Relaxed structures: HfZrTiN3

In HfZrTiN3, every Ti atom was replaced by Al, Cr or W. Each began in the structure of HfZrTiN3, and the atoms and the lattice relaxed within its symmetry.

HfZrTiN3 (P3m1), relaxed in RPBE (VASP):
{"group": "P3m1", "cell": {"a": 3.189, "c": 7.753}, "sites": [["Hf", "1c", "2/3", "1/3", 0.1584], ["N", "1a", 0, 0, 0.326], ["N", "1b", "1/3", "2/3", 0.9942], ["N", "1c", "2/3", "1/3", 0.6812], ["Ti", "1a", 0, 0, 0.831], ["Zr", "1b", "1/3", "2/3", 0.5092]]}

HfZrAlN3 (P3m1), relaxed in RPBE (VASP):
{"group": "P3m1", "cell": {"a": 3.134, "c": 7.818}, "sites": [["Al", "1a", 0, 0, 0.8309], ["Hf", "1c", "2/3", "1/3", 0.1646], ["N", "1a", 0, 0, 0.3223], ["N", "1b", "1/3", "2/3", 0.9857], ["N", "1c", "2/3", "1/3", 0.6968], ["Zr", "1b", "1/3", "2/3", 0.4998]]}

HfZrCrN3 (P3m1), spin-polarized, relaxed in RPBE (VASP):
{"group": "P3m1", "cell": {"a": 3.19, "c": 7.537}, "sites": [["Cr", "1a", 0, 0, 0.8298], ["Hf", "1c", "2/3", "1/3", 0.1537], ["N", "1a", 0, 0, 0.3263], ["N", "1b", "1/3", "2/3", 0.9868], ["N", "1c", "2/3", "1/3", 0.6911], ["Zr", "1b", "1/3", "2/3", 0.5123]]}

HfZrWN3 (P3m1), unstable to distortion according to a learned potential, relaxed in RPBE (VASP):
{"group": "P3m1", "cell": {"a": 3.204, "c": 7.725}, "sites": [["Hf", "1c", "2/3", "1/3", 0.1589], ["N", "1a", 0, 0, 0.3262], ["N", "1b", "1/3", "2/3", 0.9947], ["N", "1c", "2/3", "1/3", 0.6813], ["W", "1a", 0, 0, 0.8328], ["Zr", "1b", "1/3", "2/3", 0.5061]]}

HfZrCrN3 (P3m1), held on the lattice of HfZrTiN3, spin-polarized, relaxed in PBE (GPAW):
{"group": "P3m1", "cell": {"a": 3.17, "c": 7.711}, "sites": [["Cr", "1a", 0, 0, 0.8291], ["Hf", "1c", "2/3", "1/3", 0.1557], ["N", "1a", 0, 0, 0.3277], ["N", "1b", "1/3", "2/3", 0.9862], ["N", "1c", "2/3", "1/3", 0.6907], ["Zr", "1b", "1/3", "2/3", 0.5107]]}

HfZrCrN3 (P3m1), held on the lattice of HfZrTiN3, spin-polarized, relaxed in RPBE (VASP):
{"group": "P3m1", "cell": {"a": 3.189, "c": 7.751}, "sites": [["Cr", "1a", 0, 0, 0.8291], ["Hf", "1c", "2/3", "1/3", 0.1561], ["N", "1a", 0, 0, 0.325], ["N", "1b", "1/3", "2/3", 0.9897], ["N", "1c", "2/3", "1/3", 0.6908], ["Zr", "1b", "1/3", "2/3", 0.5093]]}
